Relaxed structures: Ba2GaSn6

Films of Ba2GaSn6 with (110) faces were cut to different thicknesses. Each has the bulk's composition, and bare surfaces. Indices refer to the conventional cell of the ordered crystal (Fm-3m). The in-plane lattice was held at the bulk's, and all atoms relaxed.

Ba2GaSn6 (Fm-3m), relaxed in PBEsol:
{"group": "Fm-3m", "cell": {"a": 10.193}, "sites": [["Ba", "8c", 0.25, 0.25, 0.25], ["Ga", "4a", 0, 0, 0], ["Sn", "24e", 0, 0, 0.2828]]}

The (110) surface of Ba2GaSn6 (Fm-3m), 7.2 Å film, relaxed in r2SCAN:
18
Lattice="7.3517 0 0 0 10.3969 0 0 0 19.7348" pbc="T T F"
Sn 2.164 0 6.752
Sn 5.187 0 6.752
Ba 0 2.519 8.019
Ga 3.676 5.198 7.974
Ba 0 7.878 8.019
Sn 3.676 2.27 8.137
Sn 3.676 8.127 8.137
Sn 2.081 0 9.789
Sn 5.271 0 9.789
Sn 1.595 5.198 9.946
Sn 5.756 5.198 9.946
Sn 0 2.928 11.598
Sn 0 7.469 11.598
Ba 3.676 2.679 11.716
Ba 3.676 7.718 11.716
Ga 0 0 11.761
Sn 1.512 5.198 12.982
Sn 5.84 5.198 12.982

The (110) surface of Ba2GaSn6 (Fm-3m), 7.2 Å film, relaxed in PBEsol:
18
Lattice="7.2076 0 0 0 10.193 0 0 0 19.7348" pbc="T T F"
Sn 2.096 0 6.787
Sn 5.111 0 6.787
Ga 3.604 5.097 7.875
Ba 0 2.505 8.025
Ba 0 7.688 8.025
Sn 3.604 2.254 8.191
Sn 3.604 7.939 8.191
Sn 1.986 0 9.814
Sn 5.222 0 9.814
Sn 1.618 5.097 9.921
Sn 5.59 5.097 9.921
Sn 0 2.843 11.544
Sn 0 7.35 11.544
Ba 3.604 2.591 11.71
Ba 3.604 7.602 11.71
Ga 0 0 11.86
Sn 1.508 5.097 12.948
Sn 5.7 5.097 12.948

The (110) surface of Ba2GaSn6 (Fm-3m), 10.8 Å film, relaxed in r2SCAN (doubtful: the cell's symmetry or starting geometry may have kept it from a lower structure):
27
Lattice="7.3517 0 0 0 10.3969 0 0 0 23.3386" pbc="T T F"
Sn 2.164 0 6.503
Sn 5.188 0 6.503
Sn 3.676 2.213 7.974
Ga 3.676 5.198 8.026
Sn 3.676 8.184 7.974
Ba 0 2.527 8.109
Ba 0 7.87 8.109
Sn 2.12 0 9.595
Sn 5.231 0 9.595
Sn 1.57 5.198 10.057
Sn 5.782 5.198 10.057
Ga 0 0 11.669
Ba 3.676 2.659 11.669
Sn 0 2.978 11.669
Sn 0 7.419 11.669
Ba 3.676 7.738 11.669
Sn 1.57 5.198 13.282
Sn 5.782 5.198 13.282
Sn 2.12 0 13.744
Sn 5.231 0 13.744
Ba 0 2.527 15.23
Ba 0 7.87 15.23
Ga 3.676 5.198 15.312
Sn 3.676 2.213 15.365
Sn 3.676 8.184 15.365
Sn 2.164 0 16.835
Sn 5.188 0 16.835

The (110) surface of Ba2GaSn6 (Fm-3m), 10.8 Å film, relaxed in PBEsol (doubtful: the cell's symmetry or starting geometry may have kept it from a lower structure):
27
Lattice="7.2076 0 0 0 10.193 0 0 0 23.3386" pbc="T T F"
Sn 2.091 0 6.57
Sn 5.116 0 6.57
Ga 3.604 5.097 7.991
Sn 3.604 2.199 8.056
Ba 0 2.512 8.144
Ba 0 7.681 8.144
Sn 3.604 7.994 8.056
Sn 2.025 0 9.66
Sn 5.182 0 9.66
Sn 1.591 5.097 10.058
Sn 5.617 5.097 10.058
Ga 0 0 11.669
Ba 3.604 2.578 11.669
Sn 0 2.898 11.669
Sn 0 7.295 11.669
Ba 3.604 7.615 11.669
Sn 1.591 5.097 13.28
Sn 5.617 5.097 13.28
Sn 2.025 0 13.679
Sn 5.182 0 13.679
Ba 0 2.512 15.194
Ba 0 7.681 15.194
Sn 3.604 2.199 15.282
Ga 3.604 5.097 15.347
Sn 3.604 7.994 15.282
Sn 2.091 0 16.769
Sn 5.116 0 16.769

The (110) surface of Ba2GaSn6 (Fm-3m), 14.4 Å film, relaxed in r2SCAN:
36
Lattice="7.3517 0 0 0 10.3969 0 0 0 26.9424" pbc="T T F"
Sn 2.17 0 6.627
Sn 5.182 0 6.627
Ba 0 2.515 8.01
Ga 3.676 5.198 7.978
Ba 0 7.882 8.01
Sn 3.676 2.202 8.099
Sn 3.676 8.195 8.099
Sn 2.085 0 9.711
Sn 5.267 0 9.711
Sn 1.578 5.198 9.953
Sn 5.773 5.198 9.953
Sn 0 2.962 11.512
Sn 0 7.435 11.512
Ga 0 0 11.786
Ba 3.676 2.613 11.778
Ba 3.676 7.784 11.778
Sn 1.524 5.198 13.081
Sn 5.827 5.198 13.081
Sn 2.152 0 13.862
Sn 5.2 0 13.862
Ba 0 2.586 15.164
Ga 3.676 5.198 15.157
Ba 0 7.811 15.164
Sn 3.676 2.236 15.43
Sn 3.676 8.161 15.43
Sn 2.098 0 16.99
Sn 5.254 0 16.99
Sn 1.591 5.198 17.231
Sn 5.761 5.198 17.231
Sn 0 2.997 18.843
Sn 0 7.4 18.843
Ba 3.676 2.684 18.933
Ba 3.676 7.713 18.933
Ga 0 0 18.965
Sn 1.506 5.198 20.315
Sn 5.846 5.198 20.315

The (110) surface of Ba2GaSn6 (Fm-3m), 14.4 Å film, relaxed in PBEsol:
36
Lattice="7.2076 0 0 0 10.193 0 0 0 26.9424" pbc="T T F"
Sn 2.111 0 6.776
Sn 5.097 0 6.776
Ga 3.604 5.097 7.848
Ba 0 2.554 7.887
Ba 0 7.639 7.887
Sn 3.604 2.175 8.284
Sn 3.604 8.018 8.284
Sn 1.835 0 9.849
Sn 5.372 0 9.849
Sn 1.619 5.097 9.884
Sn 5.589 5.097 9.884
Sn 0 2.73 11.334
Sn 0 7.463 11.334
Ba 3.604 2.47 11.878
Ba 3.604 7.723 11.878
Ga 0 0 12.201
Sn 1.486 5.097 12.882
Sn 5.722 5.097 12.882
Sn 2.118 0 14.06
Sn 5.09 0 14.06
Ga 3.604 5.097 14.741
Ba 0 2.626 15.065
Ba 0 7.567 15.065
Sn 3.604 2.367 15.608
Sn 3.604 7.826 15.608
Sn 1.985 0 17.058
Sn 5.223 0 17.058
Sn 1.769 5.097 17.094
Sn 5.439 5.097 17.094
Sn 0 2.922 18.659
Sn 0 7.271 18.659
Ga 0 0 19.094
Ba 3.604 2.542 19.055
Ba 3.604 7.651 19.055
Sn 1.493 5.097 20.166
Sn 5.715 5.097 20.166
